Relaxed structures: Mo2NiAl5

One point defect at a time was put into Mo2NiAl5: Ni-on-Al antisite (next to 8 Al and 4 Mo); Ni vacancy. The perfect cell has 32 atoms. Its lattice was held, and the atoms relaxed.

Mo2NiAl5 (P4/mmm), relaxed in PBEsol:
{"group": "P4/mmm", "cell": {"a": 3.739, "c": 8.151}, "sites": [["Al", "1c", 0.5, 0.5, 0], ["Al", "4i", 0, 0.5, 0.2648], ["Mo", "1a", 0, 0, 0], ["Mo", "1d", 0.5, 0.5, 0.5], ["Ni", "1b", 0, 0, 0.5]]}

A neutral Ni-on-Al antisite (next to 8 Al and 4 Mo) in Mo2NiAl5 (P4/mmm), 32-atom cell, relaxed in PBEsol:
{"group": "I4mm", "cell": {"a": 7.478, "c": 16.301}, "sites": [["Al", "2a", 0, 0, 0.7495], ["Al", "4b", 0, 0.5, 0.2505], ["Al", "8d", 0, 0.2472, 0.379], ["Al", "8d", 0, 0.2491, 0.6186], ["Al", "8d", 0, 0.2499, 0.8826], ["Al", "8d", 0, 0.2533, 0.1189], ["Mo", "2a", 0, 0, 0.0006], ["Mo", "2a", 0, 0, 0.4985], ["Mo", "4b", 0, 0.5, 0.4994], ["Mo", "8c", 0.2485, 0.2485, 0.7503], ["Ni", "2a", 0, 0, 0.2122], ["Ni", "8c", 0.2495, 0.2495, 0.5065]]}

A neutral Ni-on-Al antisite (next to 8 Al and 4 Mo) in Mo2NiAl5 (P4/mmm), 32-atom cell, relaxed in r2SCAN:
{"group": "I4mm", "cell": {"a": 7.495, "c": 16.326}, "sites": [["Al", "2a", 0, 0, 0.7498], ["Al", "4b", 0, 0.5, 0.2507], ["Al", "8d", 0, 0.2477, 0.3793], ["Al", "8d", 0, 0.249, 0.6191], ["Al", "8d", 0, 0.2497, 0.8824], ["Al", "8d", 0, 0.2545, 0.1188], ["Mo", "2a", 0, 0, 0.0008], ["Mo", "2a", 0, 0, 0.4988], ["Mo", "4b", 0, 0.5, 0.4994], ["Mo", "8c", 0.2488, 0.2488, 0.7502], ["Ni", "2a", 0, 0, 0.2091], ["Ni", "8c", 0.2493, 0.2493, 0.5067]]}

A neutral Ni vacancy in Mo2NiAl5 (P4/mmm), 32-atom cell, spin-polarized, relaxed in PBEsol:
{"group": "I4/mmm", "cell": {"a": 7.478, "c": 16.301}, "sites": [["Al", "8f", 0.25, 0.25, 0.25], ["Al", "16n", 0, 0.2495, 0.383], ["Al", "16n", 0, 0.2507, 0.1178], ["Mo", "4d", 0, 0.5, 0.25], ["Mo", "4e", 0, 0, 0.2491], ["Mo", "8h", 0.249, 0.249, 0], ["Ni", "2b", 0, 0, 0.5], ["Ni", "4c", 0, 0.5, 0]]}

A neutral Ni vacancy in Mo2NiAl5 (P4/mmm), 32-atom cell, spin-polarized, relaxed in r2SCAN (doubtful):
{"group": "I4/mmm", "cell": {"a": 7.495, "c": 16.326}, "sites": [["Al", "8f", 0.25, 0.25, 0.25], ["Al", "16n", 0, 0.2491, 0.3824], ["Al", "16n", 0, 0.2509, 0.1185], ["Mo", "4d", 0, 0.5, 0.25], ["Mo", "4e", 0, 0, 0.2492], ["Mo", "8h", 0.2491, 0.2491, 0], ["Ni", "2b", 0, 0, 0.5], ["Ni", "4c", 0, 0.5, 0]]}
